Relaxed structures from a DFT study of interstitial W in HfSiO4 (I41/amd)

They can include metastable forms and reference structures, such as a clean host or a free molecule. Learned potentials proposed many of the starting structures, and made any amorphous part.

A periodic cell (Hf42O168Si42W, charge -1, atomic moments summing to 0.9 μB), relaxed in r2SCAN:
253
Lattice="-13.1625 0 5.9708 -6.5812 -13.1625 0 3.2906 3.2906 14.927" pbc="T T T"
O -4.486 -8.222 0.337
Si -3.275 -4.956 0.749
O -6.497 -10.281 1.187
W -8.166 -12.988 1.402
O -3.268 -6.172 1.828
O -3.287 -3.763 1.851
Si -6.57 -4.929 2.243
Hf -3.358 -1.705 2.264
Si -6.785 -11.424 2.386
O -5.409 -1.665 2.645
O -1.188 -1.611 2.627
O -7.777 -8.208 2.704
O -5.344 -8.187 2.665
O -11.945 -11.476 3.344
O -7.789 -4.912 3.317
O -5.353 -4.92 3.324
O -5.417 -11.505 3.361
Hf -9.756 -11.494 3.695
O -7.73 -10.85 3.66
Hf -9.855 -4.924 3.731
Hf -3.281 -4.942 3.739
Si -6.601 -1.636 3.737
Si -6.541 -8.184 3.769
O -9.823 -2.857 4.118
O -3.273 -0.424 4.116
O -9.929 -9.415 4.157
O -9.857 -6.988 4.163
O -3.278 -7.004 4.159
O -3.287 -2.864 4.167
O -13.153 -9.428 4.815
O -13.153 -7.008 4.814
O -6.581 -6.939 4.818
O -6.575 -2.848 4.817
O -6.569 -0.418 4.808
O 0.002 -0.383 4.809
O -6.364 -9.304 4.941
Hf -13.121 -11.506 5.213
Si -9.867 -8.214 5.237
Hf -13.145 -4.956 5.226
Hf -6.567 -4.907 5.236
Si -9.79 -1.651 5.204
Si -3.272 -1.622 5.221
Hf -6.566 -11.417 5.274
O -15.187 -11.511 5.65
O -17.575 -11.429 5.581
O -11.067 -4.934 5.636
O -8.638 -4.913 5.644
O -2.059 -4.931 5.645
O -8.648 -11.593 5.702
O -11.086 -11.527 5.657
O -4.491 -4.934 5.651
O -15.222 -8.231 6.307
O -11.077 -8.205 6.325
O -8.638 -8.228 6.304
O -10.978 -1.723 6.29
O -8.586 -1.635 6.29
O -4.486 -1.622 6.303
O -2.063 -1.621 6.306
O -4.462 -8.159 6.363
Hf -13.022 -1.71 6.614
Si -16.414 -11.506 6.718
Si -9.882 -11.534 6.736
Hf -13.155 -8.236 6.722
Hf -6.551 -8.182 6.742
Si -9.854 -4.93 6.72
Si -3.274 -4.929 6.728
Hf -6.547 -1.623 6.726
O -19.23 -12.821 6.954
O -13.151 -10.292 7.142
O -13.156 -6.178 7.142
O -6.566 -6.123 7.15
O -13.125 -3.766 7.111
O -6.553 -3.697 7.148
O -6.562 0.431 7.146
O -6.584 -10.274 7.172
O 0.018 0.434 7.163
O -16.448 -10.299 7.811
O -9.872 -10.304 7.806
O -9.854 -6.148 7.797
O -3.264 -6.136 7.823
O -9.838 -3.723 7.81
O -3.279 -3.709 7.801
O -9.844 0.431 7.784
O -3.317 0.428 7.839
Si -13.173 -11.511 8.217
Si -6.585 -11.51 8.227
Hf -16.445 -8.231 8.22
Hf -9.869 -8.227 8.208
Hf -3.286 -8.212 8.236
Si -13.145 -4.953 8.211
Si -6.561 -4.91 8.228
Hf -9.844 -1.636 8.203
Hf -3.276 -1.641 8.22
O -14.374 -8.227 8.633
O -11.94 -8.221 8.632
O -7.801 -8.211 8.643
O -5.361 -8.209 8.649
O -11.895 -1.682 8.629
O -7.776 -1.64 8.631
O -5.343 -1.645 8.638
O -1.207 -1.649 8.62
O -14.391 -11.509 9.295
O -11.958 -11.507 9.302
O -14.363 -4.93 9.292
O -11.931 -4.937 9.293
O -7.777 -4.925 9.306
O -5.347 -4.925 9.31
O -1.221 1.646 9.305
O 1.216 1.659 9.298
Hf -16.514 -11.511 9.698
Si -13.157 -8.215 9.708
Si -6.585 -8.22 9.716
Hf -9.854 -4.926 9.702
Hf -3.272 -4.937 9.722
Si -13.117 -1.59 9.69
Si -6.564 -1.642 9.711
Si 0.012 -1.65 9.692
Hf -3.303 1.646 9.71
O -16.459 -9.434 10.137
O -9.887 -9.439 10.109
O -9.878 -7.001 10.113
O -3.293 -7.013 10.146
O -9.837 -2.858 10.124
O -3.274 -2.864 10.125
O -9.862 -0.42 10.114
O -3.278 -0.43 10.134
O -13.156 -9.429 10.789
O -6.585 -9.441 10.793
O -13.156 -6.994 10.784
O -6.578 -7.007 10.8
O -6.567 -2.858 10.792
O -13.166 -2.824 10.764
O -6.567 -0.426 10.789
O 0.006 -0.432 10.765
Hf -13.172 -11.508 11.187
Si -16.443 -8.216 11.214
Si -9.88 -8.222 11.183
Si -3.302 -8.232 11.236
Hf -13.151 -4.909 11.189
Hf -6.559 -4.93 11.213
Si -3.279 -1.65 11.206
Si -9.856 -1.635 11.193
Hf -0.009 1.635 11.188
O -17.648 -11.497 11.627
O -15.223 -11.509 11.618
O -11.076 -4.915 11.602
O -8.637 -4.943 11.619
O -4.487 -4.939 11.623
O -2.058 -4.939 11.62
O 2.065 1.6 11.586
O -4.512 1.651 11.61
O -2.081 1.653 11.61
O -8.659 -8.233 12.246
O -15.216 -8.223 12.28
O -11.091 -8.217 12.271
O -4.522 -8.236 12.312
O -4.498 -1.652 12.281
O -2.063 -1.655 12.283
O -11.077 -1.634 12.267
O -8.643 -1.632 12.277
Si -16.433 -11.503 12.696
Hf -13.167 -8.212 12.687
Hf -6.587 -8.234 12.67
Si -9.864 -4.926 12.685
Si -3.272 -4.95 12.71
Hf 0.011 -1.656 12.679
Hf -13.155 -1.614 12.671
Hf -6.569 -1.639 12.692
Si -3.297 1.645 12.689
O -13.154 -10.288 13.1
O -6.593 -10.309 13.126
O -6.531 -6.158 13.121
O -13.152 -6.136 13.1
O -13.152 -3.703 13.091
O -6.559 -3.721 13.106
O -6.574 0.434 13.101
O -0.034 0.412 13.052
O -16.443 -10.287 13.779
O -9.872 -10.296 13.765
O -3.268 -6.159 13.792
O -9.889 -6.142 13.761
O -9.861 -3.709 13.761
O -3.279 -3.722 13.776
O -9.862 0.439 13.773
O -3.303 0.425 13.762
Hf -9.908 -8.216 14.163
Si -13.151 -4.917 14.176
Si -6.557 -4.932 14.195
Hf -3.278 -1.655 14.192
Hf -9.864 -1.639 14.178
Si -0.026 1.594 14.163
Si -6.577 1.655 14.172
Hf -3.186 -8.263 14.268
O -7.846 -8.095 14.509
O -14.383 -8.213 14.601
O -11.958 -8.212 14.591
O -11.934 -1.649 14.587
O -7.788 -1.647 14.591
O -5.358 -1.644 14.593
O -1.202 -1.65 14.598
O -5.405 -8.286 14.717
O 1.219 1.48 15.199
O -1.239 1.57 15.239
O -7.794 1.657 15.246
O -14.365 -4.922 15.262
O -11.936 -4.92 15.257
O -7.791 -4.915 15.252
O -5.354 -4.934 15.292
O -5.364 1.654 15.255
Si -13.168 -8.217 15.677
Si -6.755 -8.127 15.681
Hf -3.269 -4.96 15.694
Hf -9.858 -4.928 15.671
Si -6.573 -1.637 15.671
Hf -9.87 1.649 15.664
Hf -3.296 1.65 15.674
O -16.466 -9.442 16.11
O -9.872 -9.427 16.076
O -9.863 -7 16.084
O -9.866 -2.856 16.076
O -3.277 -2.856 16.094
O -9.86 -0.43 16.081
O -3.292 -0.427 16.083
O -7.004 -9.451 16.639
O -13.162 -9.438 16.745
O -13.158 -6.999 16.75
O -6.58 -0.416 16.739
O -6.691 -6.945 16.767
O -13.153 -2.861 16.751
O -6.567 -2.846 16.759
Si -9.851 -8.216 17.172
Hf -13.147 -4.932 17.168
Hf -6.566 -4.901 17.201
Si -9.858 -1.647 17.162
Hf -6.58 1.655 17.151
O -8.651 1.631 17.542
O -11.076 -4.928 17.576
O -8.651 -4.899 17.573
O -4.522 1.66 17.579
O -11.082 -8.221 18.235
O -11.077 -1.651 18.238
O -8.637 -1.662 18.235
O -15.224 -8.235 18.256
Si -9.87 1.612 18.613
Hf -13.136 -8.212 18.659
Si -9.86 -4.929 18.657
O -13.126 -6.134 19.057
O -13.149 -3.715 19.076
O -6.559 2.867 19.069
O -9.808 0.387 19.68
O -9.885 2.832 19.663
Si -13.145 -4.934 20.154
O -11.934 -1.649 20.561

A periodic cell (Hf42O168Si42W, charge +1, atomic moments summing to 0.9 μB), relaxed in r2SCAN:
253
Lattice="-13.1625 0 5.9708 -6.5812 -13.1625 0 3.2906 3.2906 14.927" pbc="T T T"
O -4.507 -8.234 0.342
Si -3.293 -4.924 0.745
O -6.697 -10.266 1.126
O -7.054 -12.709 1.245
O -9.894 -12.72 1.828
O -3.286 -6.141 1.825
O -3.31 -3.713 1.83
Si -6.794 -11.415 2.243
Si -6.584 -4.923 2.245
Hf -3.325 -1.641 2.235
O -5.366 -8.233 2.644
O -7.799 -8.224 2.661
O -1.248 -1.708 2.656
O -5.381 -1.632 2.654
O -11.957 -11.51 3.313
O -7.799 -4.928 3.325
O -5.366 -4.936 3.323
O -7.851 -11.382 3.428
Si -6.575 -8.227 3.734
Hf -9.874 -4.938 3.733
Hf -3.291 -4.925 3.737
Si -6.592 -1.642 3.736
Hf -9.912 -11.506 3.751
O -9.896 -9.44 4.147
O -9.873 -7.009 4.148
O -3.294 -7.008 4.143
O -9.884 -2.853 4.141
O -3.304 -2.856 4.147
O -3.284 -0.419 4.148
O -6.538 -9.456 4.804
O -13.141 -9.443 4.804
O -13.163 -7.014 4.809
O -6.579 -7.015 4.817
O -6.567 -2.859 4.812
O -6.588 -0.421 4.812
O -0.035 -0.4 4.787
Hf -13.126 -11.509 5.204
Si -9.873 -8.225 5.227
Hf -13.164 -4.954 5.215
Hf -6.576 -4.934 5.229
Si -9.825 -1.645 5.218
Si -3.279 -1.64 5.225
Hf -6.615 -11.509 5.278
O -15.187 -11.383 5.528
O -11.081 -11.515 5.642
O -11.087 -4.942 5.636
O -8.654 -4.936 5.641
O -4.502 -4.94 5.639
O -2.071 -4.933 5.637
O -8.661 -11.522 5.68
O -17.658 -11.576 5.854
O -15.237 -8.228 6.296
O -11.086 -8.227 6.31
O -8.648 -8.242 6.297
O -4.509 -8.214 6.31
O -8.623 -1.709 6.303
O -11.085 -1.618 6.275
O -4.491 -1.636 6.306
O -2.058 -1.644 6.3
Si -9.878 -11.522 6.744
Si -16.244 -11.416 6.714
Hf -13.159 -8.23 6.716
Hf -6.575 -8.216 6.723
Si -9.872 -4.954 6.718
Si -3.285 -4.937 6.72
Hf -13.285 -1.71 6.653
Hf -6.545 -1.648 6.725
O -13.162 -10.302 7.132
O -6.58 -10.305 7.132
O -13.164 -6.168 7.13
O -6.58 -6.152 7.133
O -13.154 -3.749 7.116
O -6.557 -3.722 7.13
O -6.561 0.437 7.129
O 0.006 0.435 7.132
W -11.518 0.137 7.465
O -9.4 0.452 7.712
O -16.341 -10.267 7.832
O -9.879 -10.303 7.81
O -9.868 -6.171 7.795
O -3.287 -6.152 7.803
O -9.881 -3.75 7.812
O -3.28 -3.72 7.798
O -3.291 0.422 7.811
Si -13.131 -11.514 8.216
Hf -16.447 -8.19 8.219
Hf -9.869 -8.237 8.214
Hf -3.292 -8.222 8.214
Si -13.161 -4.953 8.21
Si -6.572 -4.935 8.214
Hf -3.261 -1.65 8.216
Si 0 1.647 8.221
Hf -9.749 -1.71 8.276
O -14.377 -8.219 8.626
O -11.944 -8.232 8.624
O -7.794 -8.229 8.62
O -5.361 -8.222 8.628
O -7.71 -1.665 8.63
O -5.309 -1.642 8.634
O -1.195 -1.645 8.618
O -11.949 -1.618 8.655
O -18.542 -11.576 9.075
O -14.327 -11.48 9.33
O -11.921 -11.518 9.294
O -14.379 -4.934 9.288
O -11.946 -4.942 9.291
O -7.792 -4.931 9.29
O -5.357 -4.939 9.294
O -1.217 1.645 9.293
O 1.216 1.65 9.291
Hf -16.381 -11.502 9.706
Si -13.159 -8.225 9.704
Si -6.58 -8.224 9.703
Hf -9.867 -4.954 9.71
Hf -3.285 -4.936 9.708
Si -13.209 -1.645 9.712
Si -6.512 -1.645 9.721
Si 0.016 -1.643 9.703
Hf -3.284 1.64 9.717
O -16.464 -9.442 10.124
O -9.871 -9.446 10.119
O -9.874 -7.015 10.113
O -3.265 -7.01 10.135
O -9.832 -2.869 10.143
O -3.271 -2.865 10.121
O -9.813 -0.424 10.113
O -3.267 -0.431 10.125
O -13.155 -9.436 10.79
O -6.583 -9.44 10.781
O -13.164 -7.007 10.782
O -6.583 -7.008 10.783
O -13.15 -2.854 10.788
O -6.543 -2.859 10.797
O -6.549 -0.423 10.79
O 0.01 -0.426 10.779
Hf -13.146 -11.509 11.211
Si -16.458 -8.221 11.2
Si -9.881 -8.229 11.193
Si -3.272 -8.226 11.213
Hf -13.159 -4.939 11.197
Hf -6.577 -4.933 11.199
Si -9.851 -1.635 11.206
Si -3.276 -1.648 11.2
Hf -0.008 1.648 11.193
O -17.679 -11.524 11.555
O -15.247 -11.504 11.601
O -11.086 -4.934 11.604
O -8.652 -4.94 11.609
O -4.504 -4.934 11.612
O -2.071 -4.927 11.607
O -4.507 1.645 11.609
O -2.079 1.649 11.613
O 2.064 1.653 11.597
O -15.24 -8.221 12.275
O -11.097 -8.221 12.271
O -8.667 -8.222 12.273
O -4.501 -8.221 12.284
O -11.084 -1.622 12.261
O -8.642 -1.635 12.288
O -4.494 -1.645 12.28
O -2.065 -1.649 12.283
Si -16.477 -11.511 12.671
Hf -13.168 -8.222 12.685
Hf -6.604 -8.217 12.674
Si -9.871 -4.929 12.685
Si -3.286 -4.932 12.686
Hf -13.149 -1.652 12.694
Hf -6.568 -1.64 12.697
Hf 0.003 -1.644 12.685
Si -3.296 1.648 12.691
O -13.17 -10.296 13.104
O -6.611 -10.294 13.095
O -13.163 -6.149 13.1
O -6.59 -6.143 13.096
O -13.156 -3.717 13.102
O -6.583 -3.712 13.104
O -6.588 0.435 13.105
O -0.035 0.431 13.089
O -16.482 -10.295 13.753
O -9.894 -10.295 13.763
O -3.281 -6.153 13.762
O -9.879 -6.144 13.765
O -9.873 -3.709 13.761
O -3.287 -3.718 13.772
O -9.891 0.438 13.754
O -3.303 0.432 13.769
Hf -9.886 -8.22 14.167
Hf -3.367 -8.213 14.179
Si -13.16 -4.934 14.18
Si -6.586 -4.929 14.18
Hf -9.862 -1.636 14.182
Hf -3.289 -1.634 14.179
Si -0.067 1.647 14.165
Si -6.598 1.651 14.182
O -14.386 -8.227 14.588
O -11.951 -8.223 14.591
O -7.828 -8.223 14.588
O -5.421 -8.187 14.554
O -11.934 -1.643 14.589
O -7.794 -1.638 14.6
O -5.362 -1.64 14.598
O -1.218 -1.643 14.595
O -14.375 -4.934 15.261
O -11.946 -4.934 15.262
O -7.801 -4.93 15.26
O -5.369 -4.921 15.259
O 1.13 1.627 15.256
O -7.813 1.651 15.262
O -5.387 1.651 15.268
O -1.271 1.653 15.252
Si -13.17 -8.226 15.66
Si -6.617 -8.217 15.667
Hf -9.874 -4.928 15.666
Hf -3.297 -4.898 15.665
Si -6.579 -1.64 15.677
Hf -9.881 1.654 15.667
Hf -3.32 1.652 15.671
O -16.437 -9.439 16.098
O -9.875 -9.441 16.073
O -9.867 -7.001 16.073
O -9.871 -2.855 16.082
O -3.293 -2.848 16.091
O -9.867 -0.419 16.087
O -3.297 -0.419 16.091
O -13.17 -7.015 16.75
O -13.173 -9.437 16.751
O -6.587 -7.004 16.75
O -13.155 -2.86 16.752
O -6.578 -2.856 16.758
O -6.584 -0.423 16.756
Si -9.869 -8.221 17.139
Hf -13.168 -4.925 17.159
Hf -6.587 -4.927 17.165
Si -9.871 -1.64 17.163
Hf -6.595 1.641 17.163
O -11.095 -4.946 17.583
O -8.659 -4.928 17.571
O -4.523 1.649 17.587
O -8.658 1.668 17.593
O -11.087 -8.228 18.202
O -11.088 -1.652 18.241
O -8.656 -1.644 18.245
O -15.232 -8.239 18.301
Hf -13.132 -8.219 18.605
Si -9.89 1.654 18.649
Si -9.871 -4.936 18.653
O -13.205 -6.166 19.078
O -13.165 -3.724 19.069
O -6.546 2.891 19.099
O -9.909 0.42 19.712
O -9.93 2.865 19.743
Si -13.17 -4.938 20.149
O -11.949 -1.638 20.563

A periodic cell (Hf42O168Si42W, charge +3, atomic moments summing to 2.8 μB), relaxed in r2SCAN:
253
Lattice="-13.1625 0 5.9708 -6.5812 -13.1625 0 3.2906 3.2906 14.927" pbc="T T T"
O -4.507 -8.236 0.343
Si -3.29 -4.913 0.74
O -6.73 -10.24 1.104
O -6.912 -12.691 1.236
O -9.862 -12.728 1.823
O -3.287 -6.126 1.823
O -3.3 -3.7 1.825
Si -6.787 -11.348 2.242
Si -6.584 -4.91 2.249
Hf -3.357 -1.64 2.252
O -5.365 -8.235 2.642
O -1.234 -1.705 2.626
O -7.798 -8.221 2.664
O -5.391 -1.629 2.662
O -11.948 -11.523 3.311
O -7.799 -4.922 3.329
O -5.364 -4.925 3.324
O -7.822 -11.387 3.431
Hf -9.912 -11.502 3.746
Si -6.574 -8.227 3.736
Hf -9.871 -4.944 3.733
Hf -3.292 -4.916 3.738
Si -6.607 -1.644 3.736
O -9.891 -9.447 4.145
O -9.878 -7.012 4.149
O -3.299 -6.995 4.14
O -3.295 -2.846 4.14
O -3.273 -0.418 4.141
O -9.895 -2.85 4.16
O -13.146 -9.461 4.803
O -6.527 -9.47 4.794
O -13.162 -7.037 4.804
O -6.578 -7.018 4.82
O -6.575 -2.857 4.818
O -6.6 -0.427 4.817
O -0.029 -0.38 4.766
Hf -13.127 -11.517 5.205
Si -9.874 -8.232 5.226
Hf -13.164 -5.002 5.194
Hf -6.577 -4.94 5.227
Si -9.82 -1.635 5.217
Si -3.264 -1.635 5.223
Hf -6.639 -11.504 5.322
O -15.215 -11.392 5.524
O -11.091 -11.529 5.642
O -11.096 -4.948 5.643
O -8.656 -4.947 5.641
O -4.503 -4.93 5.638
O -2.072 -4.925 5.632
O -8.673 -11.524 5.675
O -17.718 -11.611 5.977
O -8.648 -8.25 6.294
O -15.238 -8.229 6.291
O -11.089 -8.24 6.307
O -4.515 -8.202 6.314
O -8.637 -1.711 6.331
O -11.086 -1.581 6.301
O -4.481 -1.633 6.296
O -2.043 -1.641 6.295
Hf -13.386 -1.83 6.631
Si -9.89 -11.531 6.743
Si -16.25 -11.352 6.713
Hf -13.161 -8.249 6.717
Hf -6.579 -8.208 6.728
Si -9.873 -4.99 6.71
Si -3.285 -4.932 6.718
Hf -6.514 -1.657 6.706
O -13.176 -10.32 7.131
O -6.586 -10.306 7.139
O -13.164 -6.185 7.121
O -6.583 -6.148 7.132
O -13.16 -3.77 7.122
O -6.566 -3.718 7.132
O -6.595 0.419 7.132
O 0.005 0.435 7.135
W -11.519 0.09 7.463
O -9.544 0.468 7.719
O -9.886 -10.314 7.808
O -9.87 -6.188 7.799
O -3.288 -6.147 7.8
O -9.875 -3.771 7.803
O -3.279 -3.714 7.795
O -3.294 0.414 7.808
O -16.306 -10.244 7.852
Si -13.135 -11.53 8.216
Hf -9.873 -8.257 8.21
Hf -16.446 -8.16 8.216
Hf -3.294 -8.218 8.212
Si -13.161 -4.989 8.215
Si -6.575 -4.935 8.215
Hf -3.247 -1.65 8.22
Si -0.001 1.645 8.231
Hf -9.647 -1.83 8.297
O -14.382 -8.218 8.625
O -11.949 -8.244 8.621
O -7.797 -8.229 8.619
O -5.363 -8.22 8.63
O -7.696 -1.681 8.644
O -11.947 -1.58 8.626
O -5.304 -1.641 8.62
O -1.186 -1.645 8.617
O -18.481 -11.61 8.949
O -14.34 -11.514 9.324
O -11.927 -11.527 9.292
O -14.379 -4.942 9.285
O -11.938 -4.949 9.281
O -7.8 -4.927 9.287
O -5.361 -4.939 9.294
O -1.218 1.641 9.297
O 1.214 1.651 9.3
Si -13.163 -8.231 9.702
Si -6.584 -8.225 9.703
Hf -9.866 -5.001 9.726
Hf -3.284 -4.931 9.7
Si -13.214 -1.633 9.71
Si -6.479 -1.648 9.732
Si 0.026 -1.641 9.703
Hf -3.284 1.633 9.714
Hf -16.342 -11.451 9.766
O -9.874 -9.459 10.117
O -16.471 -9.426 10.136
O -9.877 -7.034 10.115
O -3.257 -7.006 10.133
O -9.819 -2.874 10.131
O -3.271 -2.861 10.118
O -9.835 -0.434 10.063
O -3.267 -0.432 10.124
O -13.168 -9.446 10.784
O -6.586 -9.439 10.785
O -13.161 -7.01 10.777
O -6.59 -7.009 10.784
O -6.534 -2.863 10.797
O -13.14 -2.849 10.766
O -6.541 -0.422 10.787
O 0.019 -0.426 10.781
Si -16.464 -8.197 11.207
Si -9.887 -8.248 11.195
Si -3.261 -8.224 11.203
Hf -13.161 -4.944 11.194
Hf -6.574 -4.935 11.201
Si -9.854 -1.623 11.195
Si -3.275 -1.647 11.202
Hf -6.55 1.649 11.218
Hf -0.008 1.647 11.195
O -17.679 -11.521 11.539
O -15.253 -11.501 11.611
O -8.654 -4.952 11.604
O -11.082 -4.937 11.596
O -4.502 -4.925 11.608
O -2.066 -4.914 11.6
O -4.506 1.643 11.608
O -2.078 1.649 11.614
O 2.066 1.67 11.617
O -11.086 -1.62 12.244
O -15.244 -8.212 12.274
O -11.102 -8.231 12.269
O -8.673 -8.228 12.273
O -4.5 -8.215 12.273
O -8.643 -1.618 12.27
O -4.494 -1.641 12.281
O -2.063 -1.646 12.283
Si -16.491 -11.509 12.682
Hf -13.172 -8.224 12.68
Hf -6.623 -8.218 12.666
Si -9.87 -4.931 12.685
Si -3.281 -4.907 12.675
Hf -13.141 -1.657 12.697
Hf -6.567 -1.644 12.701
Hf 0.001 -1.647 12.683
Si -3.295 1.651 12.69
O -13.174 -10.299 13.101
O -6.619 -10.291 13.099
O -6.579 -6.15 13.101
O -13.162 -6.148 13.09
O -13.152 -3.717 13.089
O -6.588 -3.715 13.101
O -6.592 0.435 13.102
O -0.043 0.429 13.091
O -3.276 -6.136 13.745
O -16.495 -10.293 13.756
O -9.896 -10.295 13.763
O -9.879 -6.145 13.763
O -9.869 -3.706 13.753
O -3.283 -3.705 13.772
O -9.904 0.437 13.754
O -3.304 0.437 13.77
Hf -3.407 -8.16 14.118
Hf -9.89 -8.22 14.169
Si -13.157 -4.934 14.173
Si -6.584 -4.93 14.18
Hf -9.857 -1.638 14.181
Hf -3.288 -1.622 14.181
Si -6.606 1.649 14.181
Si -0.1 1.647 14.155
O -14.386 -8.229 14.582
O -11.952 -8.225 14.585
O -7.823 -8.225 14.588
O -5.409 -8.215 14.559
O -11.929 -1.644 14.582
O -7.793 -1.637 14.598
O -5.362 -1.637 14.6
O -1.215 -1.637 14.593
O 1.117 1.617 15.242
O -14.372 -4.93 15.255
O -11.944 -4.931 15.256
O -7.797 -4.934 15.261
O -5.365 -4.914 15.257
O -7.82 1.647 15.265
O -5.396 1.648 15.268
O -1.277 1.659 15.264
Si -13.17 -8.228 15.649
Si -6.616 -8.222 15.666
Hf -9.871 -4.931 15.663
Hf -3.301 -4.865 15.666
Si -6.58 -1.641 15.679
Hf -9.886 1.652 15.674
Hf -3.334 1.655 15.667
O -16.428 -9.44 16.1
O -9.873 -9.444 16.073
O -9.861 -7.005 16.072
O -9.867 -2.858 16.079
O -3.29 -2.835 16.095
O -9.867 -0.417 16.091
O -3.297 -0.408 16.094
O -13.172 -9.438 16.746
O -13.165 -7.016 16.742
O -6.573 -7.012 16.751
O -13.149 -2.858 16.75
O -6.578 -2.855 16.762
O -6.588 -0.425 16.763
Si -9.858 -8.224 17.135
Hf -13.165 -4.917 17.149
Hf -6.586 -4.926 17.162
Si -9.869 -1.644 17.16
Hf -6.601 1.633 17.158
O -11.098 -4.96 17.58
O -8.657 -4.941 17.57
O -8.655 1.669 17.609
O -4.537 1.65 17.591
O -11.075 -8.231 18.204
O -11.084 -1.663 18.244
O -15.234 -8.236 18.315
O -8.658 -1.649 18.25
Hf -13.109 -8.215 18.558
Si -9.872 -4.958 18.646
Si -9.885 1.666 18.661
O -13.218 -6.182 19.087
O -13.163 -3.728 19.064
O -6.551 2.909 19.116
O -9.92 0.415 19.724
O -9.907 2.855 19.792
Si -13.172 -4.939 20.145
O -11.94 -1.631 20.564
